Relaxed structures from a DFT study of a vacancy on B's site in BN (F-43m)

They can include metastable forms, forms that only their symmetry keeps from distorting, and reference structures, such as a clean host or a free molecule. Many lattices were held, and may come from another functional.

A supercell with the defect (31 B and 32 N atoms, charge -3), relaxed in r2SCAN:
63
Lattice="0 7.2267 0 -7.2267 0 0 0 0 7.2267" pbc="T T T"
B -5.452 1.774 0.034
B -1.772 5.454 0.034
N -2.709 0.898 0.9
N -4.502 2.724 0.905
N -0.9 2.707 0.9
N -6.328 4.517 0.9
N -2.726 4.5 0.905
N -4.519 6.326 0.9
N -6.25 0.977 0.979
N -0.979 6.248 0.979
B -5.452 0.036 1.772
B -7.191 1.774 1.772
B -3.61 1.802 1.8
B -5.425 3.617 1.8
B -1.8 3.612 1.8
B -3.615 5.427 1.8
B -0.034 5.454 1.772
B -1.772 7.193 1.772
N -4.502 0.903 2.726
N -0.9 0.898 2.709
N -6.323 2.724 2.726
N -2.71 2.708 2.71
N -4.519 4.517 2.71
N -0.905 4.5 2.726
N -6.328 6.326 2.709
N -2.726 6.321 2.726
B -7.226 0.001 3.612
B -3.612 0.001 3.612
B -5.425 1.802 3.615
B -1.8 1.802 3.61
B -7.226 3.614 3.612
B -3.612 3.614 3.612
B -5.425 5.427 3.61
B -1.8 5.427 3.615
N -6.328 0.898 4.519
N -2.726 0.903 4.502
N -4.519 2.708 4.519
N -0.905 2.724 4.502
N -6.323 4.5 4.502
N -2.71 4.517 4.519
N -4.502 6.321 4.502
N -0.9 6.326 4.519
B -3.615 1.802 5.425
B -5.425 3.612 5.425
B -1.8 3.617 5.425
B -3.61 5.427 5.425
B -1.772 0.036 5.452
B -0.034 1.774 5.452
B -7.191 5.454 5.452
B -5.452 7.193 5.452
N -0.979 0.977 6.249
N -6.25 6.248 6.249
N -4.519 0.898 6.328
N -6.328 2.707 6.328
N -2.726 2.724 6.323
N -4.502 4.5 6.323
N -0.9 4.517 6.328
N -2.709 6.326 6.328
B -3.612 0.001 7.226
B -1.772 1.774 7.191
B -7.226 3.614 7.226
B -3.612 3.614 7.226
B -5.452 5.454 7.191

A supercell with the defect (107 B and 108 N atoms, charge -3), relaxed in r2SCAN:
215
Lattice="0 10.84 0 -10.84 0 0 0 0 10.84" pbc="T T T"
B -7.245 0 0
B -3.595 0 0
B -9.071 1.769 0.036
B -5.42 1.803 0
B -7.227 3.613 0.009
B 0 3.595 0
B -9.037 5.42 0
B -5.42 5.42 0
B -1.803 5.42 0
B -3.612 7.228 0.009
B 0 7.245 0
B -5.42 9.037 0
B -1.769 9.071 0.035
N -6.322 0.905 0.905
N -2.709 0.898 0.898
N -8.106 2.734 0.911
N -4.517 2.711 0.903
N -0.898 2.709 0.898
N -9.935 4.518 0.905
N -6.317 4.523 0.905
N -2.711 4.517 0.903
N -8.129 6.323 0.903
N -4.523 6.317 0.905
N -0.905 6.321 0.905
N -9.942 8.131 0.898
N -6.323 8.129 0.903
N -2.734 8.106 0.911
N -8.131 9.942 0.898
N -4.519 9.935 0.905
N -9.858 0.982 0.982
N -0.982 9.858 0.982
B -9.07 0.036 1.769
B -5.42 0 1.803
B -10.804 1.77 1.769
B -7.231 1.81 1.81
B -3.598 1.794 1.794
B -9.03 3.609 1.81
B -5.417 3.611 1.805
B -1.794 3.598 1.794
B -7.229 5.423 1.805
B -3.611 5.417 1.805
B 0 5.42 1.803
B -9.046 7.242 1.794
B -5.423 7.229 1.805
B -1.81 7.231 1.81
B -7.242 9.046 1.794
B -3.609 9.03 1.81
B -0.035 9.071 1.769
B -1.769 10.805 1.769
N -8.105 0.911 2.735
N -4.517 0.903 2.711
N -0.898 0.898 2.709
N -9.93 2.735 2.735
N -6.316 2.716 2.716
N -2.706 2.706 2.706
N -8.124 4.524 2.716
N -4.516 4.515 2.711
N -0.903 4.517 2.711
N -9.937 6.323 2.711
N -6.325 6.325 2.711
N -2.716 6.316 2.716
N -8.134 8.134 2.706
N -4.524 8.124 2.716
N -0.911 8.106 2.734
N -9.942 9.942 2.709
N -6.323 9.937 2.711
N -2.734 9.929 2.734
B -7.227 0.009 3.613
B 0 0 3.595
B -9.03 1.81 3.609
B -5.417 1.805 3.611
B -1.794 1.794 3.598
B -10.831 3.613 3.613
B -7.226 3.614 3.614
B -3.608 3.608 3.608
B -9.035 5.423 3.611
B -5.42 5.42 3.612
B -1.805 5.417 3.611
B -7.232 7.232 3.608
B -3.614 7.226 3.614
B -0.009 7.228 3.612
B -9.046 9.047 3.598
B -5.423 9.035 3.611
B -1.81 9.03 3.609
B -3.612 10.831 3.612
N -9.935 0.905 4.519
N -6.317 0.905 4.523
N -2.711 0.903 4.517
N -8.124 2.716 4.525
N -4.516 2.711 4.516
N -0.903 2.711 4.517
N -9.935 4.523 4.523
N -6.322 4.518 4.519
N -2.711 4.515 4.516
N -8.129 6.324 4.516
N -4.519 6.321 4.519
N -0.905 6.317 4.523
N -9.937 8.129 4.517
N -6.325 8.129 4.516
N -2.716 8.124 4.524
N -8.129 9.937 4.517
N -4.523 9.935 4.523
N -0.905 9.935 4.519
B -9.037 0 5.42
B -5.42 0 5.42
B -1.803 0 5.42
B -7.229 1.805 5.423
B -3.611 1.805 5.417
B 0 1.803 5.42
B -9.035 3.611 5.423
B -5.42 3.612 5.42
B -1.805 3.611 5.417
B -7.228 5.42 5.42
B -3.612 5.42 5.42
B 0 5.42 5.42
B -9.035 7.229 5.417
B -5.42 7.228 5.42
B -1.805 7.229 5.423
B -7.229 9.035 5.417
B -3.611 9.035 5.423
B 0 9.037 5.42
N -8.129 0.903 6.324
N -4.523 0.905 6.317
N -0.905 0.905 6.322
N -9.937 2.711 6.324
N -6.325 2.711 6.325
N -2.716 2.716 6.316
N -8.129 4.515 6.325
N -4.519 4.518 6.322
N -0.905 4.523 6.317
N -9.935 6.317 6.317
N -6.322 6.321 6.322
N -2.711 6.325 6.325
N -8.124 8.124 6.316
N -4.516 8.129 6.325
N -0.903 8.129 6.323
N -9.935 9.935 6.322
N -6.317 9.935 6.317
N -2.711 9.937 6.323
B -3.613 0.009 7.227
B 0 0 7.245
B -9.047 1.793 7.242
B -5.423 1.805 7.229
B -1.81 1.81 7.231
B -7.232 3.608 7.232
B -3.614 3.614 7.226
B -0.009 3.613 7.227
B -9.035 5.417 7.229
B -5.42 5.42 7.228
B -1.805 5.423 7.229
B -10.831 7.227 7.227
B -7.226 7.226 7.226
B -3.608 7.232 7.232
B -9.03 9.03 7.231
B -5.417 9.035 7.229
B -1.794 9.046 7.242
B -7.227 10.831 7.227
N -9.942 0.898 8.131
N -6.324 0.903 8.129
N -2.735 0.911 8.105
N -8.134 2.706 8.134
N -4.525 2.716 8.124
N -0.911 2.734 8.106
N -9.937 4.516 8.129
N -6.325 4.515 8.129
N -2.716 4.524 8.124
N -8.124 6.315 8.124
N -4.516 6.324 8.129
N -0.903 6.323 8.129
N -9.93 8.105 8.105
N -6.316 8.124 8.124
N -2.706 8.134 8.134
N -8.106 9.929 8.106
N -4.517 9.937 8.129
N -0.898 9.942 8.131
B -5.42 0 9.037
B -7.242 1.793 9.047
B -3.609 1.81 9.03
B -9.047 3.598 9.047
B -5.423 3.611 9.035
B -1.81 3.609 9.03
B -7.229 5.417 9.035
B -3.611 5.423 9.035
B 0 5.42 9.037
B -9.03 7.231 9.03
B -5.417 7.229 9.035
B -1.794 7.242 9.046
B -7.231 9.03 9.03
B -3.598 9.047 9.046
B -1.769 0.036 9.07
B -0.036 1.769 9.071
B -10.804 9.071 9.07
B -9.071 10.804 9.071
N -8.131 0.898 9.942
N -4.519 0.905 9.935
N -0.982 0.982 9.858
N -9.942 2.709 9.942
N -6.324 2.711 9.937
N -2.735 2.735 9.93
N -8.129 4.516 9.937
N -4.523 4.523 9.935
N -0.905 4.518 9.935
N -9.935 6.321 9.935
N -6.317 6.317 9.935
N -2.711 6.323 9.937
N -8.105 8.105 9.93
N -4.517 8.129 9.937
N -0.898 8.131 9.942
N -9.858 9.858 9.858
N -6.322 9.935 9.935
N -2.709 9.942 9.942
B -1.769 1.77 10.804
B -3.613 3.613 10.831
B -7.227 7.227 10.831
B -9.07 9.071 10.804

A supercell with the defect (31 B and 32 N atoms, charge -3), relaxed in HSE06 with r2SCAN's correction to the forces for the k-mesh:
63
Lattice="0 7.1949 0 -7.1949 0 0 0 0 7.1949" pbc="T T T"
B -5.426 1.769 0.032
B -1.767 5.428 0.033
N -2.698 0.895 0.897
N -4.483 2.712 0.901
N -0.897 2.696 0.897
N -6.3 4.497 0.897
N -2.714 4.481 0.901
N -4.499 6.298 0.897
N -6.222 0.973 0.975
N -0.975 6.22 0.975
B -5.426 0.034 1.767
B -7.16 1.769 1.767
B -3.594 1.794 1.792
B -5.401 3.6 1.792
B -1.792 3.596 1.792
B -3.599 5.403 1.792
B -0.033 5.428 1.767
B -1.767 7.162 1.767
N -4.483 0.899 2.714
N -0.897 0.895 2.698
N -6.296 2.712 2.714
N -2.698 2.696 2.698
N -4.499 4.497 2.698
N -0.901 4.481 2.714
N -6.3 6.298 2.698
N -2.714 6.294 2.714
B -7.194 0.001 3.596
B -3.596 0.001 3.596
B -5.401 1.794 3.599
B -1.792 1.794 3.594
B -7.194 3.598 3.597
B -3.596 3.598 3.597
B -5.401 5.403 3.594
B -1.792 5.403 3.599
N -6.3 0.895 4.499
N -2.714 0.899 4.483
N -4.499 2.696 4.499
N -0.901 2.712 4.483
N -6.296 4.481 4.483
N -2.698 4.497 4.499
N -4.483 6.294 4.483
N -0.897 6.298 4.499
B -1.767 0.034 5.426
B -3.599 1.794 5.401
B -0.032 1.769 5.426
B -5.401 3.596 5.401
B -1.792 3.601 5.401
B -7.16 5.428 5.426
B -3.594 5.403 5.401
B -5.426 7.162 5.426
N -0.975 0.973 6.222
N -6.222 6.22 6.222
N -4.499 0.895 6.3
N -6.3 2.696 6.3
N -2.714 2.712 6.296
N -4.483 4.481 6.296
N -0.897 4.497 6.3
N -2.698 6.298 6.3
B -3.596 0.001 7.194
B -1.767 1.769 7.16
B -7.194 3.598 7.194
B -3.596 3.598 7.194
B -5.426 5.428 7.16

A supercell with the defect (31 B and 32 N atoms, charge -3), relaxed in PBEsol with r2SCAN's correction to the forces for the k-mesh:
63
Lattice="0 7.2134 0 -7.2134 0 0 0 0 7.2134" pbc="T T T"
B -5.441 1.772 0.032
B -1.77 5.443 0.031
N -2.705 0.897 0.899
N -4.495 2.719 0.903
N -0.899 2.703 0.899
N -6.316 4.509 0.899
N -2.721 4.493 0.903
N -4.511 6.314 0.899
N -6.241 0.973 0.975
N -0.974 6.239 0.974
B -5.441 0.034 1.77
B -7.179 1.772 1.77
B -3.604 1.798 1.796
B -5.415 3.61 1.796
B -1.796 3.606 1.796
B -3.607 5.417 1.796
B -0.031 5.443 1.77
B -1.77 7.182 1.77
N -4.495 0.901 2.721
N -0.899 0.897 2.705
N -6.313 2.719 2.721
N -2.705 2.703 2.705
N -4.511 4.509 2.705
N -0.903 4.493 2.721
N -6.316 6.314 2.705
N -2.721 6.31 2.721
B -7.212 0.001 3.606
B -3.606 0.001 3.606
B -5.415 1.798 3.608
B -1.796 1.798 3.604
B -7.213 3.608 3.606
B -3.606 3.608 3.606
B -5.415 5.417 3.604
B -1.796 5.417 3.607
N -6.316 0.897 4.511
N -2.721 0.901 4.495
N -4.511 2.703 4.511
N -0.903 2.719 4.495
N -6.313 4.493 4.495
N -2.705 4.509 4.511
N -4.495 6.31 4.495
N -0.899 6.314 4.511
B -1.77 0.034 5.441
B -3.608 1.798 5.415
B -0.032 1.772 5.441
B -5.415 3.606 5.415
B -1.796 3.61 5.415
B -7.179 5.443 5.441
B -3.604 5.417 5.415
B -5.441 7.181 5.441
N -0.975 0.973 6.241
N -6.241 6.239 6.241
N -4.511 0.897 6.316
N -6.316 2.702 6.316
N -2.721 2.719 6.313
N -4.495 4.493 6.313
N -0.899 4.509 6.316
N -2.705 6.314 6.316
B -3.606 0.001 7.212
B -1.77 1.772 7.179
B -7.212 3.608 7.212
B -3.606 3.608 7.213
B -5.441 5.443 7.179
